Relaxed structures: LiSbSe2

Superlattices of LiSbSe2 and NaSbSe2 were built with (100) interfaces. Each has n planes of Li and then n of Na, and n was varied. Indices refer to the conventional cell of the ordered crystal (Pmmn). Each stands free: its atoms and lattice relaxed, so the two kinds of layer share one in-plane lattice. The two pure crystals are given unstrained, in the same structure.

LiSbSe2 (Pmmn), unstable to distortion according to a learned potential, relaxed in PBE (our DFT code):
{"group": "Pmmn", "origin": 2, "cell": {"a": 4.063, "b": 5.669, "c": 8.255}, "sites": [["Li", "2a", 0.25, 0.25, 0.1453], ["Sb", "2a", 0.25, 0.25, 0.6497], ["Se", "2b", 0.25, 0.75, 0.1225], ["Se", "2b", 0.25, 0.75, 0.6319]]}

LiSbSe2 (Pmmn), unstable to distortion according to a learned potential, relaxed in revTPSS (VASP):
{"group": "Pmmn", "origin": 2, "cell": {"a": 4.001, "b": 5.62, "c": 8.107}, "sites": [["Li", "2a", 0.25, 0.25, 0.1304], ["Sb", "2a", 0.25, 0.25, 0.6466], ["Se", "2b", 0.25, 0.75, 0.1201], ["Se", "2b", 0.25, 0.75, 0.6348]]}

NaLiSb2Se4 (Pmm2), 1 + 1 superlattice, relaxed in PBE (our DFT code):
{"group": "Pmm2", "cell": {"a": 4.085, "b": 5.786, "c": 8.591}, "sites": [["Li", "1a", 0, 0, 0.0365], ["Na", "1d", 0.5, 0.5, 0.7506], ["Sb", "1a", 0, 0, 0.5109], ["Sb", "1d", 0.5, 0.5, 0.2336], ["Se", "1b", 0, 0.5, 0.0106], ["Se", "1b", 0, 0.5, 0.4839], ["Se", "1c", 0.5, 0, 0.2434], ["Se", "1c", 0.5, 0, 0.7305]]}

NaLiSb2Se4 (Pmm2), 1 + 1 superlattice, relaxed in revTPSS (VASP):
{"group": "Pmm2", "cell": {"a": 4.027, "b": 5.736, "c": 8.416}, "sites": [["Li", "1a", 0, 0, 0.0155], ["Na", "1d", 0.5, 0.5, 0.7519], ["Sb", "1a", 0, 0, 0.5115], ["Sb", "1d", 0.5, 0.5, 0.2364], ["Se", "1b", 0, 0.5, 0.0106], ["Se", "1b", 0, 0.5, 0.4901], ["Se", "1c", 0.5, 0, 0.2445], ["Se", "1c", 0.5, 0, 0.7394]]}

NaLiSb2Se4 (P21/m), 2 + 2 superlattice, unstable to distortion according to a learned potential, relaxed in PBE (our DFT code):
{"group": "P2_1/m", "cell": {"a": 8.273, "b": 5.787, "c": 8.647, "beta": 90.7}, "sites": [["Li", "2e", 0.1164, 0.25, 0.1703], ["Na", "2e", 0.3692, 0.75, 0.8813], ["Sb", "2e", 0.1313, 0.25, 0.6152], ["Sb", "2e", 0.3659, 0.75, 0.339], ["Se", "2e", 0.1153, 0.75, 0.6199], ["Se", "2e", 0.1218, 0.75, 0.1359], ["Se", "2e", 0.3607, 0.25, 0.3794], ["Se", "2e", 0.3842, 0.25, 0.8546]]}

NaLiSb2Se4 (Pmm2), 3 + 3 superlattice, relaxed in r2SCAN (our DFT code) (doubtful: differences from other cells or methods may come from unequal k-meshes, smearings or other settings):
{"group": "Pmm2", "cell": {"a": 5.757, "b": 12.174, "c": 8.412}, "sites": [["Li", "1d", 0.5, 0.5, 0.2597], ["Li", "2g", 0, 0.3404, 0.9839], ["Na", "1a", 0, 0, 0.9981], ["Na", "2h", 0.5, 0.1676, 0.2483], ["Sb", "1a", 0, 0, 0.4851], ["Sb", "1d", 0.5, 0.5, 0.7636], ["Sb", "2g", 0, 0.3357, 0.488], ["Sb", "2h", 0.5, 0.1703, 0.7644], ["Se", "1b", 0, 0.5, 0.2542], ["Se", "1b", 0, 0.5, 0.7525], ["Se", "1c", 0.5, 0, 0.5125], ["Se", "1c", 0.5, 0, 0.9837], ["Se", "2g", 0, 0.1653, 0.266], ["Se", "2g", 0, 0.1768, 0.75], ["Se", "2h", 0.5, 0.3359, 0.9928], ["Se", "2h", 0.5, 0.3392, 0.502]]}

NaLiSb2Se4 (Pmm2), 3 + 3 superlattice, relaxed in PBE (our DFT code):
{"group": "Pmm2", "cell": {"a": 5.792, "b": 12.272, "c": 8.487}, "sites": [["Li", "1d", 0.5, 0.5, 0.2618], ["Li", "2g", 0, 0.3412, 0.9789], ["Na", "1a", 0, 0, 0.9968], ["Na", "2h", 0.5, 0.1677, 0.2498], ["Sb", "1a", 0, 0, 0.4869], ["Sb", "1d", 0.5, 0.5, 0.7634], ["Sb", "2g", 0, 0.336, 0.4874], ["Sb", "2h", 0.5, 0.1707, 0.7648], ["Se", "1b", 0, 0.5, 0.2535], ["Se", "1b", 0, 0.5, 0.7513], ["Se", "1c", 0.5, 0, 0.5164], ["Se", "1c", 0.5, 0, 0.9833], ["Se", "2g", 0, 0.1652, 0.2673], ["Se", "2g", 0, 0.1781, 0.7481], ["Se", "2h", 0.5, 0.3362, 0.9931], ["Se", "2h", 0.5, 0.3401, 0.5039]]}

NaSbSe2 (Pmmn), unstable to distortion according to a learned potential, relaxed in r2SCAN (our DFT code):
{"group": "Pmmn", "origin": 2, "cell": {"a": 4.109, "b": 5.768, "c": 8.636}, "sites": [["Na", "2a", 0.25, 0.25, 0.1221], ["Sb", "2a", 0.25, 0.25, 0.6363], ["Se", "2b", 0.25, 0.75, 0.1452], ["Se", "2b", 0.25, 0.75, 0.6183]]}

NaSbSe2 (Pmmn), unstable to distortion according to a learned potential, relaxed in PBE (our DFT code):
{"group": "Pmmn", "origin": 2, "cell": {"a": 4.145, "b": 5.805, "c": 8.744}, "sites": [["Na", "2a", 0.25, 0.25, 0.1228], ["Sb", "2a", 0.25, 0.25, 0.635], ["Se", "2b", 0.25, 0.75, 0.1472], ["Se", "2b", 0.25, 0.75, 0.6158]]}

NaSbSe2 (Pmmn), unstable to distortion according to a learned potential, relaxed in revTPSS (VASP):
{"group": "Pmmn", "origin": 2, "cell": {"a": 4.095, "b": 5.763, "c": 8.661}, "sites": [["Na", "2a", 0.25, 0.25, 0.1241], ["Sb", "2a", 0.25, 0.25, 0.6347], ["Se", "2b", 0.25, 0.75, 0.1466], ["Se", "2b", 0.25, 0.75, 0.6176]]}
